Relaxed structures: NiB

The crystal structure of NiB was changed from Cmcm to Pnma or I41/amd. The composition was held, and the atoms and the lattice relaxed within each structure's symmetry.

NiB (Cmcm), relaxed in rev-vdW-DF2 (VASP):
{"group": "Cmcm", "cell": {"a": 2.935, "b": 7.339, "c": 2.973}, "sites": [["B", "4c", 0, 0.4328, 0.75], ["Ni", "4c", 0, 0.1474, 0.75]]}

NiB (Pnma), relaxed in SCAN (VASP):
{"group": "Pnma", "cell": {"a": 5.432, "b": 2.953, "c": 3.921}, "sites": [["B", "4c", 0.0342, 0.25, 0.6149], ["Ni", "4c", 0.1789, 0.25, 0.1147]]}

NiB (Pnma), relaxed in TM (VASP):
{"group": "Pnma", "cell": {"a": 5.429, "b": 2.945, "c": 3.936}, "sites": [["B", "4c", 0.0344, 0.25, 0.6171], ["Ni", "4c", 0.1796, 0.25, 0.1175]]}

NiB (I41/amd), relaxed in rev-vdW-DF2 (VASP):
{"group": "I4_1/amd", "origin": 2, "cell": {"a": 2.952, "c": 14.723}, "sites": [["B", "8e", 0, 0.25, 0.2161], ["Ni", "8e", 0, 0.25, 0.074]]}

NiB (I41/amd), relaxed in SCAN (VASP):
{"group": "I4_1/amd", "origin": 2, "cell": {"a": 2.93, "c": 14.63}, "sites": [["B", "8e", 0, 0.25, 0.216], ["Ni", "8e", 0, 0.25, 0.0741]]}
